Relaxed structures: Ba6Bi3O2

In Ba6Bi3O2, every O atom was replaced by N, S or Se. Each began in the structure of Ba6Bi3O2, and the atoms and the lattice relaxed within its symmetry.

Ba6Bi3O2 (I4/mmm), relaxed in PBEsol (our DFT code):
{"group": "I4/mmm", "cell": {"a": 5.261, "c": 28.18}, "sites": [["Ba", "4e", 0, 0, 0.3053], ["Ba", "8g", 0, 0.5, 0.0861], ["Bi", "2a", 0, 0, 0], ["Bi", "4e", 0, 0, 0.1748], ["O", "4e", 0, 0, 0.3939]]}

Ba6Bi3O2 (I4/mmm), relaxed in BEEF-vdW (VASP):
{"group": "I4/mmm", "cell": {"a": 5.404, "c": 28.812}, "sites": [["Ba", "4e", 0, 0, 0.3064], ["Ba", "8g", 0, 0.5, 0.0858], ["Bi", "2a", 0, 0, 0], ["Bi", "4e", 0, 0, 0.1751], ["O", "4e", 0, 0, 0.3945]]}

Ba6Bi3O2 (I4/mmm), relaxed in r2SCAN+rVV10 (our DFT code):
{"group": "I4/mmm", "cell": {"a": 5.302, "c": 28.388}, "sites": [["Ba", "4e", 0, 0, 0.3052], ["Ba", "8g", 0, 0.5, 0.0858], ["Bi", "2a", 0, 0, 0], ["Bi", "4e", 0, 0, 0.1753], ["O", "4e", 0, 0, 0.3943]]}

Ba6Bi3O2 (I4/mmm), relaxed in HSE06 (our DFT code):
{"group": "I4/mmm", "cell": {"a": 5.336, "c": 28.467}, "sites": [["Ba", "4e", 0, 0, 0.3061], ["Ba", "8g", 0, 0.5, 0.0859], ["Bi", "2a", 0, 0, 0], ["Bi", "4e", 0, 0, 0.1748], ["O", "4e", 0, 0, 0.3942]]}

Ba6Bi3O2 (I4/mmm), relaxed in LDA (SIESTA):
{"group": "I4/mmm", "cell": {"a": 5.2, "c": 27.957}, "sites": [["Ba", "4e", 0, 0, 0.3047], ["Ba", "8g", 0, 0.5, 0.0857], ["Bi", "2a", 0, 0, 0], ["Bi", "4e", 0, 0, 0.1754], ["O", "4e", 0, 0, 0.3944]]}

Ba6Bi3N2 (I4/mmm), relaxed in PBEsol (our DFT code):
{"group": "I4/mmm", "cell": {"a": 5.277, "c": 28.369}, "sites": [["Ba", "4e", 0, 0, 0.3037], ["Ba", "8g", 0, 0.5, 0.0862], ["Bi", "2a", 0, 0, 0], ["Bi", "4e", 0, 0, 0.1765], ["N", "4e", 0, 0, 0.3905]]}

Ba6Bi3N2 (I4/mmm), relaxed in r2SCAN+rVV10 (our DFT code):
{"group": "I4/mmm", "cell": {"a": 5.337, "c": 28.532}, "sites": [["Ba", "4e", 0, 0, 0.304], ["Ba", "8g", 0, 0.5, 0.0856], ["Bi", "2a", 0, 0, 0], ["Bi", "4e", 0, 0, 0.1768], ["N", "4e", 0, 0, 0.3914]]}

Ba6Bi3N2 (I4/mmm), relaxed in HSE06 (our DFT code) (doubtful: it relaxed to a cell whose proportions differ from the given one's by over 8%):
{"group": "I4/mmm", "cell": {"a": 5.553, "c": 26.815}, "sites": [["Ba", "4e", 0, 0, 0.3044], ["Ba", "8g", 0, 0.5, 0.0862], ["Bi", "2a", 0, 0, 0], ["Bi", "4e", 0, 0, 0.1766], ["N", "4e", 0, 0, 0.3903]]}

Ba6Bi3S2 (I4/mmm), unstable to distortion according to a learned potential, relaxed in PBEsol (our DFT code):
{"group": "I4/mmm", "cell": {"a": 5.869, "c": 27.187}, "sites": [["Ba", "4e", 0, 0, 0.2955], ["Ba", "8g", 0, 0.5, 0.0811], ["Bi", "2a", 0, 0, 0], ["Bi", "4e", 0, 0, 0.1672], ["S", "4e", 0, 0, 0.4029]]}

Ba6Bi3S2 (I4/mmm), unstable to distortion according to a learned potential, relaxed in r2SCAN+rVV10 (our DFT code):
{"group": "I4/mmm", "cell": {"a": 5.924, "c": 27.402}, "sites": [["Ba", "4e", 0, 0, 0.2959], ["Ba", "8g", 0, 0.5, 0.0808], ["Bi", "2a", 0, 0, 0], ["Bi", "4e", 0, 0, 0.1678], ["S", "4e", 0, 0, 0.404]]}

Ba6Bi3S2 (I4/mmm), unstable to distortion according to a learned potential, relaxed in HSE06 (our DFT code):
{"group": "I4/mmm", "cell": {"a": 5.951, "c": 27.511}, "sites": [["Ba", "4e", 0, 0, 0.2959], ["Ba", "8g", 0, 0.5, 0.0814], ["Bi", "2a", 0, 0, 0], ["Bi", "4e", 0, 0, 0.1677], ["S", "4e", 0, 0, 0.4034]]}

Ba6Bi3Se2 (I4/mmm), unstable to distortion according to a learned potential, relaxed in PBEsol (our DFT code):
{"group": "I4/mmm", "cell": {"a": 6.052, "c": 26.825}, "sites": [["Ba", "4e", 0, 0, 0.2932], ["Ba", "8g", 0, 0.5, 0.0804], ["Bi", "2a", 0, 0, 0], ["Bi", "4e", 0, 0, 0.1644], ["Se", "4e", 0, 0, 0.4067]]}

Ba6Bi3Se2 (I4/mmm), unstable to distortion according to a learned potential, relaxed in BEEF-vdW (VASP):
{"group": "I4/mmm", "cell": {"a": 6.187, "c": 27.704}, "sites": [["Ba", "4e", 0, 0, 0.2939], ["Ba", "8g", 0, 0.5, 0.0806], ["Bi", "2a", 0, 0, 0], ["Bi", "4e", 0, 0, 0.1665], ["Se", "4e", 0, 0, 0.4065]]}

Ba6Bi3Se2 (I4/mmm), unstable to distortion according to a learned potential, relaxed in r2SCAN+rVV10 (our DFT code):
{"group": "I4/mmm", "cell": {"a": 6.1, "c": 27.101}, "sites": [["Ba", "4e", 0, 0, 0.2938], ["Ba", "8g", 0, 0.5, 0.0802], ["Bi", "2a", 0, 0, 0], ["Bi", "4e", 0, 0, 0.1655], ["Se", "4e", 0, 0, 0.4076]]}

Ba6Bi3Se2 (I4/mmm), unstable to distortion according to a learned potential, relaxed in HSE06 (our DFT code):
{"group": "I4/mmm", "cell": {"a": 6.128, "c": 27.27}, "sites": [["Ba", "4e", 0, 0, 0.2935], ["Ba", "8g", 0, 0.5, 0.0809], ["Bi", "2a", 0, 0, 0], ["Bi", "4e", 0, 0, 0.1654], ["Se", "4e", 0, 0, 0.4064]]}

Ba6Bi3Se2 (I4/mmm), unstable to distortion according to a learned potential, relaxed in LDA (SIESTA):
{"group": "I4/mmm", "cell": {"a": 6.002, "c": 26.358}, "sites": [["Ba", "4e", 0, 0, 0.2938], ["Ba", "8g", 0, 0.5, 0.0798], ["Bi", "2a", 0, 0, 0], ["Bi", "4e", 0, 0, 0.1642], ["Se", "4e", 0, 0, 0.4091]]}
